WTaS4 (R3m)

This crystal was built from WMoS4 (R3m; itself made from MoS2 by substitution) by replacing Mo by Ta.

The geometry is from PBE+D3(BJ) (VASP, 450 eV cutoff) under symmetry constraints.

Computing times, on virtual CPUs of a shared server
Method | k-points | One run
PBE+D3(BJ) (VASP) | 13×13×13 | 3.8 min on 1 CPU
One run is the wall time to compute the 6-atom cell from scratch, at fixed geometry with those k-points, plus any analysis of its bands, orbitals and charges, which differs between methods.

The density of states is a broadened average over interpolated bands, and can be 20% or more from the value at the Fermi level itself. The formation energy's elemental references include the S8 molecule.

The crystal is trigonal (R3m). Its primitive cell in extended XYZ format, in Å:
6
Lattice="-1.6151 2.7974 0 3.2301 0 0 0 -1.8649 -11.8846" pbc="T T T"
S 1.615 0.932 -1.544
S 1.615 -0.932 -10.341
S 0 0 -7.524
S 0 0 -4.345
Ta 0 1.865 -5.933
W 1.615 0.932 -11.884

Formation energy (eV/atom): PBE+D3(BJ) gives −1.046
Volume per atom (Å³): PBE+D3(BJ) gives 17.90
Density of states at E_F (states/eV per atom): PBE+D3(BJ) gives 0.38

It has no band gap in PBE+D3(BJ), and the states at the Fermi level are mainly Ta d and S p.